Relaxed structures: PtPdSi4

Films of PtPdSi4 with (11-20) faces were cut to different thicknesses. Each has the bulk's composition, and bare surfaces. Indices refer to the conventional cell of the ordered crystal (R-3m). The in-plane lattice was held at the bulk's, and all atoms relaxed.

PtPdSi4 (R-3m), relaxed in PBE (GPAW):
{"group": "R-3m", "cell": {"a": 4.368, "c": 17.102}, "sites": [["Pd", "3a", 0, 0, 0], ["Pt", "3b", 0, 0, 0.5], ["Si", "6c", 0, 0, 0.2053], ["Si", "6c", 0, 0, 0.3524]]}

The (11-20) surface of PtPdSi4 (R-3m), 4.4 Å film, relaxed in PBE (GPAW):
12
Lattice="6.2309 -0.0041 0 -3.0594 6.922 0 0 0 15.1792" pbc="T T F"
Si 5.393 0.993 6.524
Si 1.498 2.117 6.512
Si 1.673 4.8 6.512
Si -2.222 5.925 6.524
Pt 3.115 -0.002 6.562
Pd -1.53 3.461 6.553
Pd 0 0 8.626
Pt 1.586 3.459 8.617
Si 3.203 1.339 8.667
Si -0.692 2.464 8.655
Si 3.863 4.454 8.655
Si -0.032 5.578 8.667

The (11-20) surface of PtPdSi4 (R-3m), 6.5 Å film, relaxed in PBE (GPAW):
18
Lattice="6.2309 -0.0041 0 -3.0594 6.922 0 0 0 17.3585" pbc="T T F"
Si 1.476 2.185 6.443
Si 1.695 4.733 6.443
Si 5.405 0.968 6.504
Si -2.233 5.95 6.504
Pd -1.53 3.461 6.596
Pt 3.115 -0.002 6.745
Pd 0 0 8.679
Si 3.176 1.515 8.679
Si -0.664 2.394 8.679
Pt 1.586 3.459 8.679
Si 3.835 4.524 8.679
Si -0.005 5.403 8.679
Pt 3.115 -0.002 10.614
Pd -1.53 3.461 10.762
Si 5.405 0.968 10.854
Si 1.476 2.185 10.915
Si 1.695 4.733 10.915
Si -2.233 5.95 10.854

The (11-20) surface of PtPdSi4 (R-3m), 8.7 Å film, relaxed in PBE (GPAW):
24
Lattice="6.2309 -0.0041 0 -3.0594 6.922 0 0 0 19.5377" pbc="T T F"
Si 5.428 0.974 6.494
Pd -1.53 3.461 6.51
Si -2.256 5.944 6.494
Si 1.534 2.176 6.574
Si 1.638 4.742 6.574
Pt 3.115 -0.002 6.71
Si -0.68 2.425 8.613
Si 3.852 4.493 8.613
Pd 0 0 8.697
Si 3.221 1.494 8.657
Si -0.049 5.424 8.657
Pt 1.586 3.459 8.857
Pt 3.115 -0.002 10.68
Pd -1.53 3.461 10.841
Si 5.382 1.032 10.924
Si 1.48 1.963 10.88
Si 1.691 4.955 10.88
Si -2.21 5.886 10.924
Pt 1.586 3.459 12.828
Pd 0 0 13.028
Si 3.167 1.281 12.964
Si -0.727 2.483 13.043
Si 3.898 4.435 13.043
Si 0.004 5.637 12.964
